MgZn5STe4Se (Pm)

This crystal was built from MgZn5SSe5 (Pm; itself made from ZnSe by substitution) by replacing 80% of the Se by Te in an ordered pattern.

The geometry is from HSE06 (VASP, 450 eV cutoff) under symmetry constraints. Values from r2SCAN (VASP) and the machine-learned potential SevenNet-l3i5+D3(BJ) follow a separate relaxation.

Computing times, on virtual CPUs of a shared Intel Xeon server
Method | k-points | One run
HSE06 (VASP) | 3×4×2 | not given
r2SCAN (VASP) | 4×6×3 | not given
GLLB-SC (GPAW) | 4×6×3 | 3.1 min on 2 CPUs
B1WC (VASP) | 2×3×2 | not given
SevenNet-l3i5+D3(BJ) | n/a | under 1 s on 1 CPU
One run is the wall time to compute the 12-atom cell from scratch, at fixed geometry with those k-points, plus any analysis of its bands, orbitals and charges, which differs between methods. Semilocal runs correct the energies, forces and stresses of HSE06 (VASP) for a coarse k-mesh, and a single run's time leaves them out.

Spin-orbit coupling is left out of the properties listed below, though the crystal holds Te. The formation energy's elemental references include the S8 molecule. The HSE06 k-mesh is coarse, which can put its gap about 0.05 eV off.

Property | Method and value
Band gap (eV) | HSE06 gives 1.86, r2SCAN gives 1.46
Formation energy (eV/atom) | HSE06 gives −0.747, r2SCAN gives −0.729, SevenNet-l3i5+D3(BJ) gives −0.567
Volume per atom (Å³) | HSE06 gives 26.98, r2SCAN gives 26.62, SevenNet-l3i5+D3(BJ) gives 26.41
Bulk modulus (GPa) | SevenNet-l3i5+D3(BJ) gives 54

In HSE06 the gap is direct; the valence edge is mainly Te p; the conduction edge is mainly Zn s and Te s. Local-orbital LDA in the program SIESTA disagrees on the band gap, giving 0.91 eV. PBEsol in the program VASP disagrees on the band gap, giving 0.91 eV.

At 0 K, SevenNet-l3i5+D3(BJ) finds no imaginary vibration in a supercell of 24 atoms. Its HSE06 energy of mixing from MgZn5SSe5 and MgZn5STe5 in the Pm structure is +16 meV/atom.

The crystal is monoclinic (Pm). Its primitive cell in POSCAR format:
MgZn5STe4Se
1.0
7.3674 0 -0.0204
0 4.2348 0
-0.0288 0 10.3768
Mg S Zn Te Se
1 1 5 4 1
Direct
0.8643 0.5 0.6548
0.1822 0.5 0.5809
0.9999 0 0.0106
0.4914 0.5 0.0079
0.3171 0 0.6557
0.1841 0.5 0.3502
0.6513 0 0.3202
0.8294 0.5 0.9231
0.3264 0 0.9123
0.0049 0 0.2634
0.6548 0 0.5729
0.4942 0.5 0.248